Computed properties of TiCo8 (I4/mmm)

The starting structure is a calculated one from the Alexandria database (agm002190922).

Method
The geometry is from PBEsol (VASP, 450 eV cutoff) under symmetry constraints. Values from the machine-learned potential PET-OMat-S follow a separate relaxation.

Computing times, on virtual CPUs of a shared Intel Xeon server
Method | k-points | One run
PBEsol (VASP) | 10×10×10 | not given
r2SCAN (VASP) | 10×10×10 | not given
mBEEF (VASP) | 10×10×10 | not given
PET-OMat-S | n/a | under 1 s on 1 CPU
PBEsol+DMFT (w2dynamics) | 10×10×10 | 12 min on 16 CPUs
One run is the wall time to compute the 9-atom cell from scratch, at fixed geometry with those k-points, plus any analysis of its bands, orbitals and charges, which differs between methods. DMFT's k-points and times are for primitive cells, which can have fewer atoms, and one run covers its bands and all the iterations of its loop.

The density of states is a broadened average over interpolated bands, and can be 20% or more from the value at the Fermi level itself. Bulk TiCo8 was computed with parallel spins. At its relaxed geometry under PBEsol, one antiparallel start ends about 100 meV per magnetic atom higher, and no other order was tried.

Structure
The crystal is tetragonal (I4/mmm). Its primitive cell in POSCAR format:
TiCo8
1.0
1.7479 0 5.2581
1.7479 0 -5.2581
-1.7479 5.2581 0
Ti Co
1 8
Direct
0 0 0
0.3266 0.3266 0.6531
0.6734 0.6734 0.3469
0.3266 0.6734 0
0.6734 0.3266 0
0 0.3396 0.3396
0 0.6604 0.6604
0.3396 0 0.3396
0.6604 0 0.6604

Stability
At 0 K, PET-OMat-S finds no imaginary vibration in a supercell of 72 atoms.

Properties
Property | Method and value
Formation energy (eV/atom) | PBEsol gives −0.091, PET-OMat-S gives −0.078
Spin moment per atom (μB) | PBEsol gives 1.15
Volume per atom (Å³) | PBEsol gives 10.74, PET-OMat-S gives 11.28
Bulk modulus (GPa) | PET-OMat-S gives 179
Density of states at E_F (states/eV per atom) | PBEsol gives 1.13

It has no band gap in PBEsol, and the states at the Fermi level are mainly Co d. Dynamical mean-field theory (PBEsol+DMFT in w2dynamics; U = 7.3 eV and J = 0.88 eV on Co d; U = 3.7 eV and J = 0.57 eV on Ti d) describes the paramagnet at 600 K. Such results depend on U and J. The paramagnet is a Fermi liquid. It has a mass enhancement of 1.9 and no large unscreened d moment.